Relaxed structures: WCr3

Films of WCr3 with (110) faces were cut to different thicknesses. Each has the bulk's composition, and bare surfaces. The in-plane lattice was held at the bulk's, and all atoms relaxed.

WCr3 (Fm-3m), relaxed in PBEsol:
{"group": "Fm-3m", "cell": {"a": 5.827}, "sites": [["Cr", "4b", 0, 0, 0.5], ["Cr", "8c", 0.25, 0.25, 0.25], ["W", "4a", 0, 0, 0]]}

The (110) surface of WCr3 (Fm-3m), 4.1 Å film, relaxed in PBEsol:
8
Lattice="4.1204 0 0 0 5.8272 0 0 0 15.0602" pbc="T T F"
W 2.06 2.914 6.467
Cr 0 1.423 6.64
Cr 0 4.404 6.64
Cr 2.06 0 6.715
Cr 0 2.914 8.345
Cr 2.06 1.491 8.42
Cr 2.06 4.337 8.42
W 0 0 8.593

The (110) surface of WCr3 (Fm-3m), 4.1 Å film, relaxed in r2SCAN:
8
Lattice="4.1418 0 0 0 5.8574 0 0 0 15.0602" pbc="T T F"
W 2.071 2.929 6.469
Cr 0 1.422 6.632
Cr 0 4.436 6.632
Cr 2.071 0 6.727
Cr 0 2.929 8.333
Cr 2.071 1.507 8.428
Cr 2.071 4.35 8.428
W 0 0 8.592

The (110) surface of WCr3 (Fm-3m), 6.2 Å film, spin-polarized, relaxed in PBEsol (doubtful):
12
Lattice="4.1204 0 0 0 5.8272 0 0 0 17.1204" pbc="T T F"
W 2.06 2.914 6.494
Cr 2.06 0 6.591
Cr 0 1.448 6.58
Cr 0 4.379 6.58
W 0 0 8.56
Cr 2.06 1.493 8.56
Cr 0 2.914 8.56
Cr 2.06 4.334 8.56
Cr 2.06 0 10.529
Cr 0 1.448 10.54
Cr 0 4.379 10.54
W 2.06 2.914 10.626

The (110) surface of WCr3 (Fm-3m), 6.2 Å film, spin-polarized, relaxed in r2SCAN (doubtful):
12
Lattice="4.1418 0 0 0 5.8574 0 0 0 17.1204" pbc="T T F"
Cr 2.071 0 6.339
W 2.071 2.929 6.412
Cr 0 1.474 6.487
Cr 0 4.383 6.487
W 0 0 8.56
Cr 2.071 1.49 8.56
Cr 0 2.929 8.56
Cr 2.071 4.367 8.56
Cr 0 1.474 10.633
Cr 0 4.383 10.633
W 2.071 2.929 10.708
Cr 2.071 0 10.782

The (110) surface of WCr3 (Fm-3m), 8.2 Å film, relaxed in PBEsol:
16
Lattice="4.1204 0 0 0 5.8272 0 0 0 19.1807" pbc="T T F"
W 2.06 2.914 6.474
Cr 2.06 0 6.632
Cr 0 1.442 6.596
Cr 0 4.385 6.596
Cr 2.06 1.469 8.536
Cr 0 2.914 8.5
Cr 2.06 4.358 8.536
W 0 0 8.591
Cr 0 1.445 10.645
W 2.06 2.914 10.59
Cr 0 4.382 10.645
Cr 2.06 0 10.681
Cr 0 2.914 12.548
Cr 2.06 1.471 12.584
Cr 2.06 4.356 12.584
W 0 0 12.706

The (110) surface of WCr3 (Fm-3m), 8.2 Å film, relaxed in r2SCAN:
16
Lattice="4.1418 0 0 0 5.8574 0 0 0 19.1807" pbc="T T F"
W 2.071 2.929 6.457
Cr 2.071 0 6.629
Cr 0 1.449 6.58
Cr 0 4.409 6.58
Cr 2.071 1.478 8.527
Cr 0 2.929 8.484
Cr 2.071 4.38 8.527
W 0 0 8.586
W 2.071 2.929 10.594
Cr 2.071 0 10.697
Cr 0 1.451 10.653
Cr 0 4.406 10.653
Cr 2.071 1.48 12.6
Cr 0 2.929 12.552
Cr 2.071 4.377 12.6
W 0 0 12.723

The (110) surface of WCr3 (Fm-3m), 10.3 Å film, relaxed in PBEsol:
20
Lattice="4.1204 0 0 0 5.8272 0 0 0 21.2409" pbc="T T F"
W 2.06 2.914 6.483
Cr 2.06 0 6.635
Cr 0 1.448 6.606
Cr 0 4.379 6.606
Cr 2.06 1.473 8.542
Cr 0 2.914 8.508
Cr 2.06 4.355 8.542
W 0 0 8.582
Cr 2.06 0 10.62
Cr 0 1.46 10.62
W 2.06 2.914 10.62
Cr 0 4.367 10.62
W 0 0 12.658
Cr 2.06 1.473 12.699
Cr 0 2.914 12.732
Cr 2.06 4.355 12.699
Cr 2.06 0 14.606
Cr 0 1.448 14.635
Cr 0 4.379 14.635
W 2.06 2.914 14.758

The (110) surface of WCr3 (Fm-3m), 10.3 Å film, relaxed in r2SCAN:
20
Lattice="4.1418 0 0 0 5.8574 0 0 0 21.2409" pbc="T T F"
W 2.071 2.929 6.467
Cr 2.071 0 6.623
Cr 0 1.452 6.581
Cr 0 4.405 6.581
Cr 2.071 1.48 8.53
Cr 0 2.929 8.495
Cr 2.071 4.377 8.53
W 0 0 8.569
Cr 2.071 0 10.62
Cr 0 1.468 10.62
W 2.071 2.929 10.62
Cr 0 4.39 10.62
W 0 0 12.672
Cr 2.071 1.48 12.71
Cr 0 2.929 12.746
Cr 2.071 4.377 12.71
Cr 2.071 0 14.618
Cr 0 1.452 14.66
Cr 0 4.405 14.66
W 2.071 2.929 14.774
